Crystal record: Ru2Rh2Co5 (Imm2)

This crystal was modelled from Rh4Ni5 (I4/mmm) by replacing Ni by Co, then replacing 50% of the Rh by Ru in an ordered pattern.

Structure relaxed by r2SCAN in the program VASP. Also run on that structure: MS1 (VASP). Relaxed separately: PBEsol (VASP).

Computing times, on virtual CPUs of a shared Intel Xeon server
Method | k-points | One run
r2SCAN (VASP) | 9×9×9 | not given
r2SCAN (GPAW) | 9×9×9 | 40 min on 8 CPUs
PBEsol (VASP) | 9×9×9 | not given
MS1 (VASP) | 9×9×9 | not given
One run is the wall time to compute the 9-atom cell from scratch, at fixed geometry with those k-points, plus any analysis of its bands, orbitals and charges, which differs between methods.

r2SCAN tends to overstate a metal's moments. MS1 is a meta-GGA “made simple”, with one fitted parameter. The density of states is a broadened average over interpolated bands, and can be 20% or more from the value at the Fermi level itself. The spins were started parallel, and another order may lie lower.

data_Ru2Rh2Co5
_symmetry_space_group_name_H-M 'Imm2'
_symmetry_Int_Tables_number 44
_cell_length_a 3.631
_cell_length_b 7.844
_cell_length_c 7.862
_cell_angle_alpha 90
_cell_angle_beta 90
_cell_angle_gamma 90
loop_
_atom_site_label
_atom_site_fract_x
_atom_site_fract_y
_atom_site_fract_z
Co1 0 0 0.9997
Co2 0 0.3401 0
Co3 0 0 0.3404
Co4 0 0 0.659
Ru1 0 0.3354 0.3334
Rh1 0 0.3315 0.667

Property | r2SCAN | PBEsol | MS1
Formation energy (eV/atom) | 0.119 | 0.112 | n/a
Spin moment per atom (μB) | 1.38 | 0.56 | 1.16
Volume per atom (Å³) | 12.44 | 11.68 | n/a
Density of states within 0.4 eV of E_F (states/eV per atom) | 1.08 | 1.46 | 1.04

It has no band gap in r2SCAN, and the states at the Fermi level are mainly Co d, Ru d and Rh d. The machine-learned potential SevenNet-l3i5 has no result, as it relaxes the crystal to another structure.

In r2SCAN it is unstable against its elements.